Relaxed structures: Na2MnSnI6

In Na2MnSnI6, every Mn atom was replaced by Cr or Co. Each began in the structure of Na2MnSnI6, and the atoms and the lattice relaxed within its symmetry.

Na2MnSnI6 (R3), spin-polarized, relaxed in PBEsol (our DFT code):
{"group": "R3", "cell": {"a": 7.755, "c": 20.669}, "sites": [["I", "9b", 0.0197, 0.7134, 0.3944], ["I", "9b", 0.0419, 0.346, 0.9017], ["Mn", "3a", 0, 0, 0.3099], ["Na", "3a", 0, 0, 0.5044], ["Na", "3a", 0, 0, 0.9985], ["Sn", "3a", 0, 0, 0.8078]]}

Na2MnSnI6 (R3), spin-polarized, relaxed in LDA (VASP):
{"group": "R3", "cell": {"a": 7.602, "c": 20.402}, "sites": [["I", "9b", 0.0148, 0.3708, 0.431], ["I", "9b", 0.0414, 0.6801, 0.272], ["Mn", "3a", 0, 0, 0.6894], ["Na", "3a", 0, 0, 0.0039], ["Na", "3a", 0, 0, 0.4972], ["Sn", "3a", 0, 0, 0.1915]]}

Na2MnSnI6 (R3), spin-polarized, relaxed in B1WC (VASP):
{"group": "R3", "cell": {"a": 7.769, "c": 20.734}, "sites": [["I", "9b", 0.0103, 0.3736, 0.4319], ["I", "9b", 0.0457, 0.6867, 0.2718], ["Mn", "3a", 0, 0, 0.6903], ["Na", "3a", 0, 0, 0.0013], ["Na", "3a", 0, 0, 0.4956], ["Sn", "3a", 0, 0, 0.1923]]}

Na2MnSnI6 (R3), spin-polarized, relaxed in vdW-DF-C09 (SIESTA):
{"group": "R3", "cell": {"a": 7.762, "c": 20.585}, "sites": [["I", "9b", 0.0075, 0.7048, 0.3957], ["I", "9b", 0.0357, 0.3473, 0.9019], ["Mn", "3a", 0, 0, 0.3105], ["Na", "3a", 0, 0, 0.5043], ["Na", "3a", 0, 0, 0.995], ["Sn", "3a", 0, 0, 0.8065]]}

Na2CrSnI6 (R3), spin-polarized, relaxed in LDA (VASP):
{"group": "R3", "cell": {"a": 7.582, "c": 20.329}, "sites": [["Cr", "3a", 0, 0, 0.688], ["I", "9b", 0.018, 0.3775, 0.4312], ["I", "9b", 0.0473, 0.6852, 0.2733], ["Na", "3a", 0, 0, 0.0029], ["Na", "3a", 0, 0, 0.4956], ["Sn", "3a", 0, 0, 0.1908]]}

Na2CrSnI6 (R3), spin-polarized, relaxed in r2SCAN (our DFT code):
{"group": "R3", "cell": {"a": 7.796, "c": 21.048}, "sites": [["Cr", "3a", 0, 0, 0.3115], ["I", "9b", 0.0202, 0.7122, 0.3943], ["I", "9b", 0.0405, 0.3459, 0.9019], ["Na", "3a", 0, 0, 0.5034], ["Na", "3a", 0, 0, 0.9973], ["Sn", "3a", 0, 0, 0.8086]]}

Na2CoSnI6 (R3), spin-polarized, relaxed in r2SCAN (our DFT code) (doubtful):
{"group": "R3", "cell": {"a": 7.78, "c": 20.787}, "sites": [["Co", "3a", 0, 0, 0.6944], ["I", "9b", 0.0175, 0.3761, 0.4291], ["I", "9b", 0.0475, 0.6857, 0.2722], ["Na", "3a", 0, 0, 0.0024], ["Na", "3a", 0, 0, 0.4947], ["Sn", "3a", 0, 0, 0.1957]]}
